TaSiC2 (P63mc)

TaSiC2 was modelled from HfSiC2 (P63mc; itself made from SiC by substitution) by replacing Hf by Zr, then replacing Zr by Ta.

Method
Structure relaxed by PBEsol in a DFT program. Relaxed separately: the machine-learned potential PET-OMat-S.

Computing times, on virtual CPUs of a shared Intel Xeon (Granite Rapids) server
Method | k-points | One run
PBEsol | 13×13×4 | 59 s on 1 CPU
r2SCAN | 13×13×4 | 34 s on 1 CPU
HSE06 | 7×7×2 | 2.8 min on 1 CPU
PET-OMat-S | n/a | under 1 s on 1 CPU
One run is the wall time to compute the 8-atom cell from scratch, at fixed geometry with those k-points, plus any analysis of its bands, orbitals and charges, which differs between methods.

The density of states is a broadened average over interpolated bands, and can be 20% or more from the value at the Fermi level itself. The formation energy's elemental references include diamond-cubic C.

Structure
The crystal is hexagonal (P63mc). Its primitive cell in POSCAR format:
TaSiC2
1.0
1.6006 -2.7723 0
-3.2012 0 0
0 0 -10.9723
C Si Ta
4 2 2
Direct
0.6667 0.3333 0.2369
0.3333 0.6667 0.7369
0 0 0.5131
0 0 0.0131
0.6667 0.3333 0.0588
0.3333 0.6667 0.5588
0 0 0.3152
0 0 0.8152

Properties
Method | Formation energy (eV/atom) | Volume per atom (Å³) | Bulk modulus (GPa) | Density of states at E_F (states/eV per atom)
PBEsol | 0.098 | 12.17 | n/a | 0.35
PET-OMat-S | 0.080 | 12.44 | 192 | n/a

It has no band gap in PBEsol.

Stability
At 0 K, PET-OMat-S finds no imaginary vibration in a supercell of 32 atoms. In PBEsol it is unstable against its elements.